Relaxed structures: TaSnS3Se

In TaSnS3Se, one Sn atom in 4 was replaced by Ga or Pb. All runs used one cell of 24 atoms, in which the atoms and the lattice relaxed.

TaSnS3Se (P3m1), relaxed in r2SCAN+D3(BJ) (our DFT code):
{"group": "P3m1", "cell": {"a": 3.546, "c": 12.0}, "sites": [["S", "1b", "1/3", "2/3", 0.1273], ["S", "1b", "1/3", "2/3", 0.6218], ["S", "1c", "2/3", "1/3", 0.3714], ["Se", "1c", "2/3", "1/3", 0.8741], ["Sn", "1a", 0, 0, 0.4963], ["Ta", "1a", 0, 0, 0.0091]]}

TaSnS3Se (P3m1), relaxed in rVV10 (our DFT code):
{"group": "P3m1", "cell": {"a": 3.61, "c": 11.93}, "sites": [["S", "1a", 0, 0, 0.3743], ["S", "1a", 0, 0, 0.8709], ["S", "1b", "1/3", "2/3", 0.6319], ["Se", "1b", "1/3", "2/3", 0.1289], ["Sn", "1c", "2/3", "1/3", 0.5035], ["Ta", "1c", "2/3", "1/3", 0.9906]]}

TaSnS3Se (P3m1), relaxed in vdW-DF2 (VASP):
{"group": "P3m1", "cell": {"a": 3.704, "c": 12.377}, "sites": [["S", "1b", "1/3", "2/3", 0.1238], ["S", "1b", "1/3", "2/3", 0.6212], ["S", "1c", "2/3", "1/3", 0.372], ["Se", "1c", "2/3", "1/3", 0.8768], ["Sn", "1a", 0, 0, 0.4963], ["Ta", "1a", 0, 0, 0.0099]]}

TaSnS3Se (P3m1), relaxed in r2SCAN+rVV10 (our DFT code):
{"group": "P3m1", "cell": {"a": 3.549, "c": 12.032}, "sites": [["S", "1a", 0, 0, 0.3783], ["S", "1a", 0, 0, 0.8729], ["S", "1b", "1/3", "2/3", 0.6285], ["Se", "1b", "1/3", "2/3", 0.1257], ["Sn", "1c", "2/3", "1/3", 0.5036], ["Ta", "1c", "2/3", "1/3", 0.9909]]}

TaSnS3Se (P3m1), relaxed in HSE06+D3(BJ) (our DFT code):
{"group": "P3m1", "cell": {"a": 3.496, "c": 11.554}, "sites": [["S", "1a", 0, 0, 0.3732], ["S", "1a", 0, 0, 0.867], ["S", "1b", "1/3", "2/3", 0.6328], ["Se", "1b", "1/3", "2/3", 0.1323], ["Sn", "1c", "2/3", "1/3", 0.5034], ["Ta", "1c", "2/3", "1/3", 0.9913]]}

Ga substituting for Sn in TaSnS3Se (P3m1), 1 in 4, relaxed in r2SCAN+D3(BJ) (our DFT code):
{"group": "P3m1", "cell": {"a": 7.052, "c": 11.673}, "sites": [["Ga", "1a", 0, 0, 0.4976], ["S", "1b", "1/3", "2/3", 0.3682], ["S", "1c", "2/3", "1/3", 0.1302], ["S", "1c", "2/3", "1/3", 0.6279], ["S", "3d", 0.1623, 0.3246, 0.6224], ["S", "3d", 0.1666, 0.3332, 0.13], ["S", "3d", 0.3244, 0.1622, 0.3739], ["Se", "1b", "1/3", "2/3", 0.8677], ["Se", "3d", 0.3331, 0.1665, 0.8681], ["Sn", "3d", 0, 0.5, 0.4977], ["Ta", "1a", 0, 0, 0.0081], ["Ta", "3d", 0, 0.5, 0.008]]}

Ga substituting for Sn in TaSnS3Se (P3m1), 1 in 4, relaxed in rVV10 (our DFT code):
{"group": "P3m1", "cell": {"a": 7.172, "c": 11.709}, "sites": [["Ga", "1a", 0, 0, 0.4974], ["S", "1b", "1/3", "2/3", 0.3659], ["S", "1c", "2/3", "1/3", 0.1313], ["S", "1c", "2/3", "1/3", 0.6304], ["S", "3d", 0.1622, 0.3243, 0.6248], ["S", "3d", 0.1666, 0.3332, 0.1311], ["S", "3d", 0.3242, 0.1621, 0.3717], ["Se", "1b", "1/3", "2/3", 0.8658], ["Se", "3d", 0.333, 0.1665, 0.8663], ["Sn", "3d", 0.0001, 0.5, 0.4977], ["Ta", "1a", 0, 0, 0.0087], ["Ta", "3d", 0.0001, 0.5, 0.0085]]}

Ga substituting for Sn in TaSnS3Se (P3m1), 1 in 4, relaxed in vdW-DF2 (VASP):
{"group": "P3m1", "cell": {"a": 7.359, "c": 12.106}, "sites": [["Ga", "1a", 0, 0, 0.4969], ["S", "1b", "1/3", "2/3", 0.3695], ["S", "1c", "2/3", "1/3", 0.1261], ["S", "1c", "2/3", "1/3", 0.6264], ["S", "3d", 0.1626, 0.3253, 0.621], ["S", "3d", 0.1666, 0.3332, 0.1259], ["S", "3d", 0.3254, 0.1627, 0.3748], ["Se", "1b", "1/3", "2/3", 0.8715], ["Se", "3d", 0.3331, 0.1665, 0.8718], ["Sn", "3d", 0.0001, 0.5, 0.4976], ["Ta", "1a", 0, 0, 0.0092], ["Ta", "3d", 0, 0.5, 0.0091]]}

Ga substituting for Sn in TaSnS3Se (P3m1), 1 in 4, relaxed in r2SCAN+rVV10 (our DFT code):
{"group": "P3m1", "cell": {"a": 7.057, "c": 11.713}, "sites": [["Ga", "1a", 0, 0, 0.4976], ["S", "1b", "1/3", "2/3", 0.3684], ["S", "1c", "2/3", "1/3", 0.1298], ["S", "1c", "2/3", "1/3", 0.6278], ["S", "3d", 0.1623, 0.3245, 0.6222], ["S", "3d", 0.1666, 0.3332, 0.1297], ["S", "3d", 0.3243, 0.1622, 0.3741], ["Se", "1b", "1/3", "2/3", 0.868], ["Se", "3d", 0.3331, 0.1665, 0.8684], ["Sn", "3d", 0, 0.5, 0.4977], ["Ta", "1a", 0, 0, 0.008], ["Ta", "3d", 0, 0.5, 0.008]]}

Ga substituting for Sn in TaSnS3Se (P3m1), 1 in 4, relaxed in HSE06+D3(BJ) (our DFT code):
{"group": "P3m1", "cell": {"a": 6.948, "c": 11.324}, "sites": [["Ga", "1a", 0, 0, 0.498], ["S", "1b", "1/3", "2/3", 0.3648], ["S", "1c", "2/3", "1/3", 0.1351], ["S", "1c", "2/3", "1/3", 0.6323], ["S", "3d", 0.1623, 0.3246, 0.6267], ["S", "3d", 0.1666, 0.3332, 0.1348], ["S", "3d", 0.3242, 0.1621, 0.3707], ["Se", "1b", "1/3", "2/3", 0.862], ["Se", "3d", 0.333, 0.1665, 0.8624], ["Sn", "3d", 0, 0.5, 0.498], ["Ta", "1a", 0, 0, 0.0076], ["Ta", "3d", 0, 0.5, 0.0075]]}

Pb substituting for Sn in TaSnS3Se (P3m1), 1 in 4, relaxed in r2SCAN+D3(BJ) (our DFT code):
{"group": "P3m1", "cell": {"a": 7.132, "c": 11.989}, "sites": [["Pb", "1a", 0, 0, 0.4964], ["S", "1b", "1/3", "2/3", 0.3716], ["S", "1c", "2/3", "1/3", 0.1257], ["S", "1c", "2/3", "1/3", 0.6227], ["S", "3d", 0.1667, 0.3334, 0.1263], ["S", "3d", 0.173, 0.346, 0.6251], ["S", "3d", 0.3465, 0.1733, 0.3691], ["Se", "1b", "1/3", "2/3", 0.8746], ["Se", "3d", 0.3331, 0.1666, 0.8739], ["Sn", "3d", 0, 0.5, 0.4969], ["Ta", "1a", 0, 0, 0.0089], ["Ta", "3d", 0.5001, 0.0002, 0.0087]]}

Pb substituting for Sn in TaSnS3Se (P3m1), 1 in 4, relaxed in rVV10 (our DFT code):
{"group": "P3m1", "cell": {"a": 7.263, "c": 11.924}, "sites": [["Pb", "1a", 0, 0, 0.4966], ["S", "1b", "1/3", "2/3", 0.3686], ["S", "1c", "2/3", "1/3", 0.1268], ["S", "1c", "2/3", "1/3", 0.6266], ["S", "3d", 0.1667, 0.3334, 0.128], ["S", "3d", 0.1737, 0.3475, 0.6292], ["S", "3d", 0.3482, 0.1741, 0.3657], ["Se", "1b", "1/3", "2/3", 0.872], ["Se", "3d", 0.333, 0.1665, 0.8709], ["Sn", "3d", 0, 0.5, 0.4973], ["Ta", "1a", 0, 0, 0.0093], ["Ta", "3d", 0.5002, 0.0003, 0.0089]]}

Pb substituting for Sn in TaSnS3Se (P3m1), 1 in 4, relaxed in vdW-DF2 (VASP):
{"group": "P3m1", "cell": {"a": 7.46, "c": 12.349}, "sites": [["Pb", "1a", 0, 0, 0.4965], ["S", "1b", "1/3", "2/3", 0.3722], ["S", "1c", "2/3", "1/3", 0.1214], ["S", "1c", "2/3", "1/3", 0.6227], ["S", "3d", 0.1667, 0.3334, 0.1225], ["S", "3d", 0.1747, 0.3493, 0.6252], ["S", "3d", 0.35, 0.175, 0.3695], ["Se", "1b", "1/3", "2/3", 0.8775], ["Se", "3d", 0.3329, 0.1665, 0.8764], ["Sn", "3d", 0, 0.5, 0.4972], ["Ta", "1a", 0, 0, 0.0098], ["Ta", "3d", 0.5003, 0.0005, 0.0092]]}

Pb substituting for Sn in TaSnS3Se (P3m1), 1 in 4, relaxed in r2SCAN+rVV10 (our DFT code):
{"group": "P3m1", "cell": {"a": 7.138, "c": 12.019}, "sites": [["Pb", "1a", 0, 0, 0.4965], ["S", "1b", "1/3", "2/3", 0.3718], ["S", "1c", "2/3", "1/3", 0.1254], ["S", "1c", "2/3", "1/3", 0.6227], ["S", "3d", 0.1667, 0.3334, 0.1261], ["S", "3d", 0.173, 0.3461, 0.625], ["S", "3d", 0.3466, 0.1733, 0.3692], ["Se", "1b", "1/3", "2/3", 0.8747], ["Se", "3d", 0.3331, 0.1666, 0.8741], ["Sn", "3d", 0, 0.5, 0.497], ["Ta", "1a", 0, 0, 0.0088], ["Ta", "3d", 0.5001, 0.0002, 0.0086]]}

Pb substituting for Sn in TaSnS3Se (P3m1), 1 in 4, relaxed in HSE06+D3(BJ) (our DFT code):
{"group": "P3m1", "cell": {"a": 7.024, "c": 11.541}, "sites": [["Pb", "1a", 0, 0, 0.4963], ["S", "1b", "1/3", "2/3", 0.3676], ["S", "1c", "2/3", "1/3", 0.1314], ["S", "1c", "2/3", "1/3", 0.6277], ["S", "3d", 0.1667, 0.3333, 0.1321], ["S", "3d", 0.172, 0.344, 0.6299], ["S", "3d", 0.345, 0.1725, 0.365], ["Se", "1b", "1/3", "2/3", 0.8681], ["Se", "3d", 0.3332, 0.1666, 0.8675], ["Sn", "3d", 0.0001, 0.5, 0.4974], ["Ta", "1a", 0, 0, 0.0084], ["Ta", "3d", 0.5001, 0.0001, 0.0082]]}
